Relaxed structures: Tl2MnSnTe4

Films of Tl2MnSnTe4 with (100) faces were cut to different thicknesses. Each has the bulk's composition, and bare surfaces. The in-plane lattice was held at the bulk's, and all atoms relaxed.

The (100) surface of Tl2MnSnTe4 (I-42m), 4.2 Å film, spin-polarized, not the ground state, relaxed in HSE06:
8
Lattice="8.6413 0 0 0 7.1593 0 0 0 16.0405" pbc="T T F"
Te 2.738 1.755 6.58
Te 5.904 5.404 6.58
Tl 0 0 8.02
Sn 4.321 0 8.02
Tl 0 3.58 8.02
Mn 4.321 3.58 8.02
Te 5.904 1.755 9.46
Te 2.738 5.404 9.46

The (100) surface of Tl2MnSnTe4 (I-42m), 4.2 Å film, spin-polarized, not the ground state, relaxed in PBEsol:
8
Lattice="8.4088 0 0 0 6.8996 0 0 0 16.0405" pbc="T T F"
Te 2.641 1.754 6.553
Te 5.768 5.145 6.553
Tl 0 0 8.02
Sn 4.204 0 8.02
Tl 0 3.45 8.02
Mn 4.204 3.45 8.02
Te 5.768 1.754 9.488
Te 2.641 5.145 9.488

The (100) surface of Tl2MnSnTe4 (I-42m), 4.2 Å film, spin-polarized, not the ground state, relaxed in r2SCAN:
8
Lattice="8.6598 0 0 0 7.1245 0 0 0 16.0405" pbc="T T F"
Te 2.742 1.768 6.583
Te 5.918 5.356 6.583
Tl 0 0 8.02
Sn 4.33 0 8.02
Tl 0 3.562 8.02
Mn 4.33 3.562 8.02
Te 5.918 1.768 9.458
Te 2.742 5.356 9.458

The (100) surface of Tl2MnSnTe4 (I-42m), 8.4 Å film, spin-polarized, not the ground state, relaxed in HSE06:
16
Lattice="8.6413 0 0 0 7.1593 0 0 0 20.2492" pbc="T T F"
Te 2.744 1.761 6.44
Te 5.897 5.398 6.44
Sn 4.321 0 7.815
Mn 4.321 3.58 7.831
Tl 0 0 8.215
Tl 0 3.58 8.233
Te 5.8 1.749 9.421
Te 2.841 5.411 9.421
Te 1.479 1.831 10.829
Te 7.162 5.328 10.829
Tl 4.321 0 12.016
Tl 4.321 3.58 12.034
Mn 0 0 12.419
Sn 0 3.58 12.434
Te 7.065 1.818 13.809
Te 1.577 5.341 13.809

The (100) surface of Tl2MnSnTe4 (I-42m), 8.4 Å film, spin-polarized, not the ground state, relaxed in PBEsol:
16
Lattice="8.4088 0 0 0 6.8996 0 0 0 20.2492" pbc="T T F"
Te 2.646 1.784 6.516
Te 5.763 5.116 6.516
Sn 4.204 0 7.908
Mn 4.204 3.45 7.963
Tl 0 0 8.18
Tl 0 3.45 8.196
Te 5.704 1.745 9.519
Te 2.704 5.154 9.519
Te 1.5 1.705 10.73
Te 6.909 5.195 10.73
Tl 4.204 0 12.053
Tl 4.204 3.45 12.069
Mn 0 0 12.286
Sn 0 3.45 12.341
Te 6.85 1.666 13.734
Te 1.559 5.234 13.734

The (100) surface of Tl2MnSnTe4 (I-42m), 8.4 Å film, spin-polarized, not the ground state, relaxed in r2SCAN:
16
Lattice="8.6598 0 0 0 7.1245 0 0 0 20.2492" pbc="T T F"
Te 2.749 1.778 6.437
Te 5.911 5.346 6.437
Sn 4.33 0 7.806
Mn 4.33 3.562 7.83
Tl 0 0 8.216
Tl 0 3.562 8.234
Te 5.812 1.763 9.414
Te 2.848 5.362 9.414
Te 1.482 1.799 10.835
Te 7.178 5.325 10.835
Tl 4.33 0 12.015
Tl 4.33 3.562 12.033
Mn 0 0 12.419
Sn 0 3.562 12.443
Te 7.079 1.784 13.812
Te 1.581 5.341 13.812

The (100) surface of Tl2MnSnTe4 (I-42m), 12.6 Å film, spin-polarized, not the ground state, relaxed in HSE06:
24
Lattice="8.6413 0 0 0 7.1593 0 0 0 24.4579" pbc="T T F"
Te 2.769 1.76 6.422
Te 5.872 5.399 6.422
Sn 4.321 0 7.836
Mn 4.321 3.58 7.845
Tl 0 0 8.084
Tl 0 3.58 8.099
Te 5.825 1.752 9.407
Te 2.817 5.407 9.407
Te 1.507 1.819 10.712
Te 7.135 5.341 10.712
Mn 0 0 12.229
Tl 4.321 0 12.229
Sn 0 3.58 12.229
Tl 4.321 3.58 12.229
Te 7.135 1.819 13.745
Te 1.507 5.341 13.745
Te 2.817 1.752 15.051
Te 5.825 5.407 15.051
Tl 0 0 16.374
Tl 0 3.58 16.359
Sn 4.321 0 16.622
Mn 4.321 3.58 16.612
Te 5.872 1.76 18.036
Te 2.769 5.399 18.036

The (100) surface of Tl2MnSnTe4 (I-42m), 12.6 Å film, spin-polarized, not the ground state, relaxed in PBEsol:
24
Lattice="8.4088 0 0 0 6.8996 0 0 0 24.4579" pbc="T T F"
Te 2.667 1.778 6.531
Te 5.742 5.122 6.531
Sn 4.204 0 7.957
Mn 4.204 3.45 7.992
Tl 0 0 8.146
Tl 0 3.45 8.165
Te 5.722 1.755 9.534
Te 2.687 5.145 9.534
Te 1.517 1.672 10.698
Te 6.892 5.228 10.698
Mn 0 0 12.229
Tl 4.204 0 12.229
Sn 0 3.45 12.229
Tl 4.204 3.45 12.229
Te 6.892 1.672 13.76
Te 1.517 5.228 13.76
Te 2.687 1.755 14.924
Te 5.722 5.145 14.924
Tl 0 0 16.312
Tl 0 3.45 16.293
Sn 4.204 0 16.501
Mn 4.204 3.45 16.466
Te 5.742 1.778 17.927
Te 2.667 5.122 17.927

The (100) surface of Tl2MnSnTe4 (I-42m), 12.6 Å film, spin-polarized, not the ground state, relaxed in r2SCAN:
24
Lattice="8.6598 0 0 0 7.1245 0 0 0 24.4579" pbc="T T F"
Te 2.775 1.775 6.41
Te 5.885 5.349 6.41
Sn 4.33 0 7.82
Mn 4.33 3.562 7.834
Tl 0 0 8.081
Tl 0 3.562 8.096
Te 5.834 1.767 9.394
Te 2.826 5.357 9.394
Te 1.51 1.782 10.714
Te 7.15 5.342 10.714
Mn 0 0 12.229
Tl 4.33 0 12.229
Sn 0 3.562 12.229
Tl 4.33 3.562 12.229
Te 7.15 1.782 13.744
Te 1.51 5.342 13.744
Te 2.826 1.767 15.064
Te 5.834 5.357 15.064
Tl 0 0 16.377
Tl 0 3.562 16.362
Sn 4.33 0 16.637
Mn 4.33 3.562 16.624
Te 5.885 1.775 18.048
Te 2.775 5.349 18.048
